Relaxed structures: HfTaNb2C4

The amount of O in HfTaNb2C4 was varied, by putting it in place of one C atom (next to 2 Hf, 2 Nb and 2 Ta) in cells of 32, 16 and 8 atoms. In each cell the atoms and the lattice relaxed.

HfTaNb2C4 (Cmmm), relaxed in PBEsol (GPAW):
{"group": "Cmmm", "cell": {"a": 6.345, "b": 8.971, "c": 3.168}, "sites": [["C", "4h", 0.2437, 0, 0.5], ["C", "4i", 0, 0.2469, 0], ["Hf", "2b", 0, 0.5, 0], ["Nb", "4f", 0.25, 0.25, 0.5], ["Ta", "2a", 0, 0, 0]]}

O substituting for C (next to 2 Hf, 2 Nb and 2 Ta) in HfTaNb2C4 (Cmmm), 6.25% O, relaxed in r2SCAN (VASP):
{"group": "Imm2", "cell": {"a": 9.048, "b": 12.759, "c": 6.39}, "sites": [["C", "2a", 0, 0, 0.2451], ["C", "2b", 0, 0.5, 0.2459], ["C", "2b", 0, 0.5, 0.7552], ["C", "4d", 0, 0.2484, 0.2459], ["C", "4d", 0, 0.249, 0.7554], ["C", "8e", 0.2452, 0.1238, 0.998], ["C", "8e", 0.2478, 0.3756, 0.0005], ["Hf", "4d", 0, 0.1262, 0.4969], ["Hf", "4d", 0, 0.3739, 0.5014], ["Nb", "4c", 0.2309, 0.5, 0.2379], ["Nb", "4c", 0.2418, 0, 0.2376], ["Nb", "8e", 0.2416, 0.2486, 0.7604], ["O", "2a", 0, 0, 0.7432], ["Ta", "4d", 0, 0.1334, 0.0146], ["Ta", "4d", 0, 0.3759, 0.9977]]}

O substituting for C (next to 2 Hf, 2 Nb and 2 Ta) in HfTaNb2C4 (Cmmm), 6.25% O, relaxed in PBE (Quantum ESPRESSO):
{"group": "Imm2", "cell": {"a": 9.062, "b": 12.778, "c": 6.401}, "sites": [["C", "2a", 0, 0, 0.2444], ["C", "2b", 0, 0.5, 0.2452], ["C", "2b", 0, 0.5, 0.7561], ["C", "4d", 0, 0.2486, 0.2451], ["C", "4d", 0, 0.249, 0.756], ["C", "8e", 0.2451, 0.1238, 0.9981], ["C", "8e", 0.2473, 0.3756, 0.0004], ["Hf", "4d", 0, 0.1263, 0.4966], ["Hf", "4d", 0, 0.3738, 0.5015], ["Nb", "4c", 0.2314, 0.5, 0.2399], ["Nb", "4c", 0.2436, 0, 0.2401], ["Nb", "8e", 0.243, 0.2486, 0.7581], ["O", "2a", 0, 0, 0.7467], ["Ta", "4d", 0, 0.1324, 0.0133], ["Ta", "4d", 0, 0.3753, 0.998]]}

O substituting for C (next to 2 Hf, 2 Nb and 2 Ta) in HfTaNb2C4 (Cmmm), 12.5% O, relaxed in r2SCAN (VASP):
16
Lattice="0 0 6.3731 3.1848 -4.5292 3.1865 3.1848 4.5292 3.1865" pbc="T T T"
O 1.589 0 1.593
Hf 3.197 0 3.204
Nb 1.609 -2.28 4.78
C 1.555 0 4.78
C 4.754 0 4.78
Nb 1.609 2.28 4.78
C 3.197 -2.293 6.371
Hf 3.197 0 6.355
C 3.197 2.293 6.371
C 4.815 0 7.966
C 3.197 -2.293 9.562
Ta 6.303 0 9.647
C 3.197 2.293 9.562
Nb 4.804 -2.101 11.153
Nb 4.804 2.101 11.153
Ta 6.303 0 12.659

O substituting for C (next to 2 Hf, 2 Nb and 2 Ta) in HfTaNb2C4 (Cmmm), 12.5% O, relaxed in PBE (Quantum ESPRESSO):
16
Lattice="0 0 6.3826 3.1904 -4.5404 3.1913 3.1904 4.5404 3.1913" pbc="T T T"
O 1.578 0 1.596
Hf 3.204 0 3.209
Nb 1.611 -2.281 4.787
C 1.552 0 4.787
C 4.777 0 4.787
Nb 1.611 2.281 4.787
C 3.202 -2.302 6.381
Hf 3.204 0 6.365
C 3.202 2.302 6.381
C 4.826 0 7.978
C 3.202 -2.302 9.576
Ta 6.32 0 9.648
C 3.202 2.302 9.576
Nb 4.809 -2.112 11.17
Nb 4.809 2.112 11.17
Ta 6.32 0 12.691

O substituting for C (next to 2 Hf, 2 Nb and 2 Ta) in HfTaNb2C4 (Cmmm), 25% O, relaxed in r2SCAN (VASP):
8
Lattice="0 0 3.18 3.1788 -4.5548 0 3.1788 4.5548 0" pbc="T T T"
C 3.201 -2.316 0
Hf 3.224 0 0
Ta 6.215 0 0
C 3.201 2.316 0
Nb 4.8 -2.112 1.59
O 1.588 0 1.59
C 4.758 0 1.59
Nb 4.8 2.112 1.59

O substituting for C (next to 2 Hf, 2 Nb and 2 Ta) in HfTaNb2C4 (Cmmm), 25% O, relaxed in PBE (Quantum ESPRESSO):
8
Lattice="0 0 3.1875 3.1863 -4.5667 0 3.1863 4.5667 0" pbc="T T T"
C 3.207 -2.326 0
Hf 3.232 0 0
Ta 6.239 0 0
C 3.207 2.326 0
Nb 4.809 -2.124 1.594
O 1.581 0 1.594
C 4.777 0 1.594
Nb 4.809 2.124 1.594

O substituting for C (next to 2 Hf, 2 Nb and 2 Ta) in HfTaNb2C4 (Cmmm), 25% O, relaxed in PBEsol (GPAW):
8
Lattice="0 0 3.1615 3.1568 -4.522 0 3.1568 4.522 0" pbc="T T T"
C 3.178 -2.302 0
Hf 3.199 0 0
Ta 6.192 0 0
C 3.178 2.302 0
Nb 4.764 -2.113 1.581
O 1.557 0 1.581
C 4.738 0 1.581
Nb 4.764 2.113 1.581
